Relaxed structures: BeSnP2

Films of BeSnP2 with (110) faces were cut to different thicknesses. Each has the bulk's composition, and bare surfaces. Indices refer to the conventional cell of the ordered crystal (I-42d). The in-plane lattice was held at the bulk's, and all atoms relaxed.

The (110) surface of BeSnP2 (I-42d), 3.8 Å film, relaxed in PBEsol:
8
Lattice="6.6102 -0.0001 0 -2.2436 6.2178 0 0 0 15.3191" pbc="T T F"
P 5.43 1.14 6.473
P 0.803 3.771 6.608
Sn 1.28 6.029 7.341
Be -0.994 3.05 7.456
Be 2.312 3.05 7.863
Sn -2.025 6.029 7.978
P 4.108 3.771 8.711
P 2.125 1.14 8.847

The (110) surface of BeSnP2 (I-42d), 5.7 Å film, relaxed in PBEsol:
12
Lattice="6.6102 -0.0001 0 -2.2436 6.2178 0 0 0 17.2186" pbc="T T F"
P 5.514 0.894 6.413
P 0.92 3.567 6.663
Be -1.048 2.925 7.08
Sn 1.163 5.96 7.11
P 4.079 3.785 8.346
Sn 6.506 0.073 8.609
Be 1.952 3.271 8.609
P 2.19 1.096 8.872
Sn -0.845 3.101 10.109
Be 1.26 6.211 10.138
P 1.324 4.141 10.556
P 5.398 0.728 10.806

The (110) surface of BeSnP2 (I-42d), 7.6 Å film, relaxed in PBEsol:
16
Lattice="6.6102 -0.0001 0 -2.2436 6.2178 0 0 0 19.1181" pbc="T T F"
P 5.594 0.953 6.435
P 0.993 3.659 6.638
Sn 1.22 6.042 7.091
Be -0.933 2.967 7.16
P 4.178 3.773 8.409
Be 2.071 3.231 8.507
Sn 6.552 0.059 8.581
P 2.219 1.078 8.848
P 1.097 4.187 10.27
Sn 5.431 3.168 10.537
Be 3.193 0.122 10.611
P 5.299 0.664 10.709
Sn 2.342 2.933 12.027
Be -2.055 6.076 11.958
P 2.115 0.55 12.48
P 4.472 4.062 12.683

The (110) surface of BeSnP2 (I-42d), 9.5 Å film, relaxed in PBEsol:
20
Lattice="6.6102 -0.0001 0 -2.2436 6.2178 0 0 0 21.0176" pbc="T T F"
P 5.591 0.92 6.439
P 1.002 3.606 6.626
Sn 1.233 5.977 7.083
Be -0.93 2.937 7.162
P 4.17 3.754 8.4
Be 2.068 3.198 8.522
Sn 6.542 0.041 8.601
P 2.22 1.044 8.813
P 1.135 4.102 10.282
Be 3.226 0.055 10.509
Sn 5.421 3.156 10.509
P 5.32 0.649 10.736
P 1.955 0.666 12.204
Sn 2.122 3.159 12.416
Be 6.487 0.078 12.495
P 4.434 4.13 12.618
Be -0.895 2.987 13.855
Sn 1.346 6.138 13.934
P 5.742 0.942 14.391
P 0.972 3.755 14.578
